Relaxed structures: HfTaVSi6

In HfTaVSi6, one Ta atom in 4 was replaced by Sc or Nb. All runs used one cell of 36 atoms, in which the atoms and the lattice relaxed.

HfTaVSi6 (P2), relaxed in r2SCAN:
{"group": "P2", "cell": {"a": 4.731, "b": 6.552, "c": 4.776, "beta": 119.45}, "sites": [["Hf", "1d", 0.5, 0.0025, 0.5], ["Si", "2e", 0.1568, 0.6637, 0.3196], ["Si", "2e", 0.1622, 0.993, 0.8483], ["Si", "2e", 0.3236, 0.3434, 0.1537], ["Ta", "1b", 0, 0.3305, 0.5], ["V", "1c", 0.5, 0.6669, 0]]}

HfTaVSi6 (P2), relaxed in r2SCAN+SOC:
{"group": "P2", "cell": {"a": 4.729, "b": 6.551, "c": 4.774, "beta": 119.45}, "sites": [["Hf", "1d", 0.5, 0.0025, 0.5], ["Si", "2e", 0.1569, 0.6638, 0.3196], ["Si", "2e", 0.1623, 0.993, 0.8483], ["Si", "2e", 0.3235, 0.3433, 0.1537], ["Ta", "1b", 0, 0.3305, 0.5], ["V", "1c", 0.5, 0.6669, 0]]}

HfTaVSi6 (P2), relaxed in HSE06:
{"group": "P2", "cell": {"a": 4.729, "b": 6.534, "c": 4.776, "beta": 119.42}, "sites": [["Hf", "1d", 0.5, 0.0023, 0.5], ["Si", "2e", 0.1566, 0.6635, 0.3201], ["Si", "2e", 0.1622, 0.9924, 0.8486], ["Si", "2e", 0.3244, 0.3443, 0.1538], ["Ta", "1b", 0, 0.3305, 0.5], ["V", "1c", 0.5, 0.6668, 0]]}

HfTaVSi6 (P2), relaxed in HISS:
{"group": "P2", "cell": {"a": 4.705, "b": 6.499, "c": 4.758, "beta": 119.36}, "sites": [["Hf", "1d", 0.5, 0.0019, 0.5], ["Si", "2e", 0.155, 0.6635, 0.3182], ["Si", "2e", 0.1622, 0.9923, 0.8493], ["Si", "2e", 0.324, 0.3445, 0.1532], ["Ta", "1b", 0, 0.3307, 0.5], ["V", "1c", 0.5, 0.6667, 0]]}

Sc substituting for Ta in HfTaVSi6 (P2), 1 in 4, relaxed in r2SCAN:
36
Lattice="-4.8033 6.5859 -0.027 -4.8033 -6.5859 -0.027 0.0468 0 8.2296" pbc="T T T"
Hf -7.204 0.004 -0.039
Si -5.967 -4.317 0.654
Si -3.633 -2.19 0.654
Si -5.915 2.247 0.654
Si -3.653 4.359 0.651
Si -4.822 -0.043 1.274
Si -4.823 6.505 1.281
Sc -3.591 -4.412 2.037
V -5.978 -2.203 2.034
Ta -3.591 2.17 2.037
V -6.007 4.383 2.013
Si -7.162 -0.081 2.766
Si -2.36 -0.043 2.8
Si -6.07 -4.339 3.393
Si -3.548 -2.19 3.42
Si -6.017 2.269 3.393
Si -3.528 4.359 3.423
Hf -4.781 -6.581 4.086
Hf -4.787 0.025 4.099
Si -6.04 -2.214 4.747
Si -3.515 -4.325 4.805
Si -3.516 2.265 4.789
Si -6.024 4.375 4.755
Si -7.207 -0.038 5.377
Si -2.394 -0.037 5.385
Ta -5.973 -4.404 6.144
Ta -5.966 2.182 6.133
V -3.567 -2.176 6.152
V -3.567 4.397 6.152
Si -9.534 -0.038 6.873
Si -4.741 -0.037 6.919
Si -3.62 -4.325 7.499
Si -5.914 -2.211 7.522
Si -3.618 2.265 7.515
Si -5.898 4.372 7.53
Hf -2.348 0.025 8.205

Sc substituting for Ta in HfTaVSi6 (P2), 1 in 4, relaxed in PBEsol:
36
Lattice="-4.7777 6.5756 -0.0228 -4.7777 -6.5756 -0.0228 0.0395 0 8.1972" pbc="T T T"
Hf -7.165 0.007 -0.034
Si -5.937 -4.314 0.661
Si -3.604 -2.189 0.661
Si -5.895 2.243 0.658
Si -3.622 4.355 0.655
Si -4.796 -0.044 1.282
Si -4.794 6.5 1.293
Sc -3.573 -4.406 2.032
V -5.949 -2.199 2.03
Ta -3.573 2.166 2.032
V -5.976 4.377 2.011
Si -7.13 -0.076 2.749
Si -2.351 -0.044 2.782
Si -6.029 -4.333 3.384
Si -3.543 -2.189 3.403
Si -5.988 2.262 3.38
Si -3.525 4.355 3.409
Hf -4.759 -6.569 4.075
Hf -4.765 0.027 4.084
Si -5.998 -2.209 4.737
Si -5.986 4.369 4.744
Si -3.51 -4.32 4.786
Si -3.508 2.26 4.774
Si -7.17 -0.038 5.371
Si -2.385 -0.038 5.378
Ta -5.946 -4.398 6.125
V -3.554 -2.176 6.131
Ta -5.938 2.178 6.113
V -3.554 4.39 6.131
Si -9.493 -0.038 6.845
Si -4.722 -0.038 6.884
Si -3.597 -4.32 7.475
Si -5.899 -2.206 7.495
Si -3.599 2.26 7.488
Si -5.887 4.367 7.502
Hf -2.343 0.027 8.177

Sc substituting for Ta in HfTaVSi6 (P2), 1 in 4, relaxed in r2SCAN+SOC:
36
Lattice="-4.8007 6.5854 -0.0267 -4.8007 -6.5854 -0.0267 0.0462 0 8.2251" pbc="T T T"
Hf -7.199 0.005 -0.039
Si -5.963 -4.318 0.654
Si -3.63 -2.189 0.653
Si -5.912 2.246 0.654
Si -3.65 4.359 0.651
Si -4.819 -0.044 1.274
Si -4.82 6.505 1.282
Sc -3.589 -4.411 2.036
V -5.975 -2.202 2.034
Ta -3.589 2.17 2.036
V -6.004 4.383 2.012
Si -7.158 -0.08 2.764
Si -2.359 -0.044 2.799
Si -6.067 -4.34 3.392
Si -3.548 -2.189 3.419
Si -6.016 2.268 3.392
Si -3.528 4.359 3.422
Hf -4.779 -6.581 4.085
Hf -4.784 0.026 4.097
Si -6.037 -2.213 4.744
Si -3.513 -4.326 4.802
Si -3.515 2.264 4.786
Si -6.02 4.375 4.753
Si -7.204 -0.037 5.375
Si -2.393 -0.037 5.383
Ta -5.97 -4.404 6.141
V -3.566 -2.176 6.149
Ta -5.963 2.181 6.13
V -3.566 4.396 6.149
Si -9.529 -0.037 6.87
Si -4.739 -0.037 6.915
Si -3.618 -4.326 7.496
Si -5.912 -2.21 7.518
Si -3.617 2.264 7.512
Si -5.895 4.372 7.527
Hf -2.347 0.026 8.201

Sc substituting for Ta in HfTaVSi6 (P2), 1 in 4, relaxed in HSE06:
36
Lattice="-4.8024 6.5684 -0.0276 -4.8024 -6.5684 -0.0276 0.0479 0 8.2256" pbc="T T T"
Hf -7.202 0.004 -0.04
Si -5.967 -4.299 0.659
Si -3.627 -2.186 0.658
Si -5.917 2.246 0.658
Si -3.65 4.345 0.654
Si -4.821 -0.049 1.271
Si -4.823 6.483 1.279
Sc -3.59 -4.399 2.036
V -5.973 -2.198 2.036
Ta -3.59 2.163 2.036
V -6.009 4.371 2.007
Si -7.159 -0.085 2.764
Si -2.358 -0.049 2.8
Si -6.066 -4.322 3.386
Si -3.552 -2.186 3.413
Si -6.015 2.269 3.385
Si -3.53 4.345 3.417
Hf -4.78 -6.565 4.084
Hf -4.786 0.024 4.097
Si -6.043 -2.21 4.746
Si -3.516 -4.305 4.803
Si -3.517 2.265 4.789
Si -6.021 4.362 4.754
Si -7.208 -0.04 5.372
Si -2.394 -0.04 5.38
Ta -5.969 -4.392 6.14
V -3.566 -2.169 6.148
Ta -5.965 2.176 6.129
V -3.566 4.384 6.148
Si -9.529 -0.04 6.869
Si -4.737 -0.04 6.917
Si -3.615 -4.305 7.494
Si -5.913 -2.206 7.515
Si -3.615 2.265 7.508
Si -5.892 4.358 7.523
Hf -2.346 0.024 8.2

Sc substituting for Ta in HfTaVSi6 (P2), 1 in 4, relaxed in HISS:
36
Lattice="-4.7862 6.5325 -0.0312 -4.7862 -6.5325 -0.0312 0.054 0 8.1893" pbc="T T T"
Hf -7.177 0.002 -0.045
Si -3.622 -2.176 0.65
Si -3.644 4.321 0.647
Si -5.944 -4.273 0.651
Si -5.894 2.235 0.654
Si -4.807 -0.051 1.258
Si -4.809 6.447 1.264
Sc -3.576 -4.373 2.024
V -5.955 -2.186 2.023
Ta -3.576 2.151 2.024
V -5.984 4.346 1.993
Si -7.129 -0.086 2.752
Si -2.346 -0.051 2.789
Si -6.044 -4.297 3.363
Si -3.531 -2.176 3.398
Si -5.995 2.26 3.365
Si -3.508 4.321 3.401
Hf -4.767 0.022 4.076
Hf 0.025 0.002 4.093
Si -6.032 -2.197 4.717
Si -6.005 4.338 4.726
Si -3.497 -4.277 4.78
Si -3.499 2.255 4.766
Si -7.183 -0.04 5.341
Si -2.385 -0.041 5.35
Ta -5.944 -4.367 6.108
V -3.549 -2.158 6.119
Ta -5.94 2.165 6.098
V -3.549 4.357 6.119
Si -9.488 -0.04 6.834
Si -4.714 -0.041 6.887
Si -3.602 -4.277 7.457
Si -5.88 -2.194 7.48
Si -3.599 2.255 7.471
Si -5.853 4.335 7.489
Hf -2.331 0.022 8.161

Nb substituting for Ta in HfTaVSi6 (P2), 1 in 4, relaxed in r2SCAN:
36
Lattice="-4.7948 6.5535 -0.0261 -4.7948 -6.5535 -0.0261 0.0452 0 8.2136" pbc="T T T"
Hf -2.398 0.016 -0.013
Si -3.649 4.349 0.649
Si -5.936 -4.303 0.665
Si -3.651 -2.205 0.65
Si -5.934 2.251 0.665
Si -4.814 -0.045 1.263
Si -4.812 6.507 1.264
Nb -3.585 -4.386 2.034
V -5.986 -2.182 2.02
Ta -3.585 2.166 2.034
V -5.979 4.372 2.022
Si -7.153 -0.047 2.777
Si -2.355 -0.045 2.804
Si -6.03 -4.303 3.377
Si -3.519 -2.205 3.417
Si -6.029 2.251 3.376
Si -3.52 4.349 3.419
Hf -4.773 -6.54 4.083
Hf -4.772 0.016 4.08
Si -6.023 -2.204 4.742
Si -6.025 4.349 4.744
Si -3.516 -4.303 4.788
Si -3.515 2.25 4.786
Si -7.187 -0.046 5.355
Si -2.393 -0.046 5.383
Ta -5.96 -4.388 6.127
V -3.562 -2.183 6.141
Ta -5.959 2.165 6.128
V -3.562 4.372 6.141
Si -4.731 -0.046 6.899
Si -4.732 6.508 6.9
Si -3.608 -4.303 7.494
Si -5.894 -2.204 7.511
Si -3.609 2.25 7.496
Si -5.896 4.349 7.513
Hf -7.146 0.014 8.172

Nb substituting for Ta in HfTaVSi6 (P2), 1 in 4, relaxed in PBEsol:
36
Lattice="-4.7702 6.5462 -0.023 -4.7702 -6.5462 -0.023 0.0399 0 8.1831" pbc="T T T"
Hf -2.385 0.018 -0.011
Si -5.911 -4.3 0.668
Si -3.62 -2.201 0.654
Si -5.912 2.246 0.667
Si -3.62 4.346 0.651
Si -4.789 -0.046 1.272
Si -4.786 6.501 1.274
Nb -3.568 -4.381 2.028
V -5.956 -2.179 2.016
Ta -3.568 2.163 2.028
V -5.95 4.367 2.018
Si -7.119 -0.045 2.76
Si -2.346 -0.046 2.785
Si -5.993 -4.3 3.367
Si -3.515 -2.201 3.403
Si -5.995 2.246 3.366
Si -3.515 4.346 3.406
Hf -4.751 -6.53 4.071
Hf -4.75 0.018 4.068
Si -5.984 -2.2 4.731
Si -5.986 4.346 4.732
Si -3.507 -4.3 4.771
Si -3.506 2.246 4.77
Si -7.152 -0.046 5.35
Si -2.383 -0.047 5.375
Ta -5.934 -4.384 6.108
V -3.548 -2.181 6.12
Ta -5.932 2.163 6.109
V -3.548 4.366 6.12
Si -4.712 -0.047 6.865
Si -4.713 6.5 6.867
Si -3.588 -4.3 7.469
Si -5.879 -2.2 7.485
Si -3.589 2.246 7.47
Si -5.882 4.346 7.486
Hf -7.115 0.016 8.146

Nb substituting for Ta in HfTaVSi6 (P2), 1 in 4, relaxed in r2SCAN+SOC:
36
Lattice="-4.793 6.5522 -0.0263 -4.793 -6.5522 -0.0263 0.0456 0 8.2098" pbc="T T T"
Hf -2.397 0.017 -0.013
Si -3.65 -2.203 0.649
Si -3.648 4.349 0.648
Si -5.933 -4.302 0.664
Si -5.932 2.25 0.664
Si -4.813 -0.045 1.262
Si -4.81 6.506 1.264
Nb -3.583 -4.385 2.033
V -5.984 -2.181 2.018
Ta -3.583 2.165 2.033
V -5.976 4.371 2.021
Si -7.15 -0.046 2.775
Si -2.354 -0.045 2.803
Si -6.028 -4.303 3.375
Si -3.517 -2.203 3.416
Si -6.026 2.25 3.375
Si -3.519 4.349 3.418
Hf -4.771 -6.539 4.082
Hf -4.77 0.017 4.078
Si -6.02 -2.203 4.739
Si -6.023 4.348 4.741
Si -3.514 -4.303 4.785
Si -3.513 2.249 4.783
Si -7.184 -0.045 5.352
Si -2.392 -0.046 5.38
Ta -5.958 -4.387 6.124
V -3.561 -2.183 6.138
Ta -5.956 2.165 6.125
V -3.561 4.371 6.138
Si -4.729 -0.046 6.895
Si -4.73 6.507 6.897
Si -3.607 -4.303 7.49
Si -5.891 -2.204 7.508
Si -3.608 2.249 7.493
Si -5.894 4.349 7.51
Hf -7.143 0.014 8.167

Nb substituting for Ta in HfTaVSi6 (P2), 1 in 4, relaxed in HSE06:
36
Lattice="-4.7949 6.5341 -0.0269 -4.7949 -6.5341 -0.0269 0.0466 0 8.2083" pbc="T T T"
Hf -2.398 0.015 -0.012
Si -5.935 -4.284 0.668
Si -3.65 -2.202 0.655
Si -5.939 2.25 0.668
Si -3.649 4.335 0.651
Si -4.815 -0.048 1.259
Si -4.811 6.487 1.262
Nb -3.585 -4.372 2.032
V -5.985 -2.175 2.017
Ta -3.585 2.159 2.032
V -5.979 4.359 2.02
Si -7.153 -0.048 2.775
Si -2.354 -0.048 2.805
Si -6.025 -4.284 3.369
Si -3.519 -2.202 3.409
Si -6.029 2.25 3.369
Si -3.52 4.335 3.413
Hf -4.772 -6.522 4.08
Hf -4.771 0.015 4.076
Si -6.021 -2.199 4.741
Si -6.024 4.334 4.742
Si -3.517 -4.284 4.785
Si -3.516 2.25 4.785
Si -7.186 -0.049 5.348
Si -2.393 -0.05 5.377
Ta -5.959 -4.375 6.122
V -3.561 -2.177 6.136
Ta -5.958 2.159 6.123
V -3.561 4.359 6.136
Si -4.729 -0.05 6.895
Si -4.731 6.485 6.897
Si -3.605 -4.284 7.487
Si -5.893 -2.2 7.503
Si -3.606 2.25 7.488
Si -5.896 4.335 7.504
Hf -7.145 0.012 8.165

Nb substituting for Ta in HfTaVSi6 (P2), 1 in 4, relaxed in HISS:
36
Lattice="-4.7779 6.5003 -0.0306 -4.7779 -6.5003 -0.0306 0.053 0 8.1694" pbc="T T T"
Hf -2.389 0.012 -0.014
Si -3.645 -2.19 0.648
Si -3.644 4.313 0.644
Si -5.911 -4.261 0.661
Si -5.915 2.24 0.661
Si -4.799 -0.049 1.247
Si -4.795 6.452 1.25
Nb -3.57 -4.349 2.019
V -5.963 -2.165 2.003
Ta -3.57 2.149 2.019
V -5.955 4.336 2.006
Si -7.123 -0.049 2.759
Si -2.342 -0.049 2.792
Si -6.004 -4.26 3.347
Si -6.007 2.239 3.347
Si -3.495 -2.19 3.391
Si -3.496 4.313 3.395
Hf -4.752 -6.49 4.057
Hf -4.751 0.012 4.053
Si -6.005 -2.187 4.713
Si -6.008 4.312 4.714
Si -3.499 -4.26 4.761
Si -3.498 2.239 4.76
Si -2.382 -0.05 5.347
Si -7.159 -0.05 5.315
Ta -5.933 -4.352 6.089
V -3.544 -2.167 6.104
Ta -5.932 2.149 6.089
V -3.544 4.335 6.104
Si -4.705 -0.05 6.861
Si -4.707 6.451 6.863
Si -3.588 -4.26 7.447
Si -3.59 2.239 7.448
Si -5.858 -2.188 7.464
Si -5.86 4.313 7.465
Hf -7.113 0.01 8.121
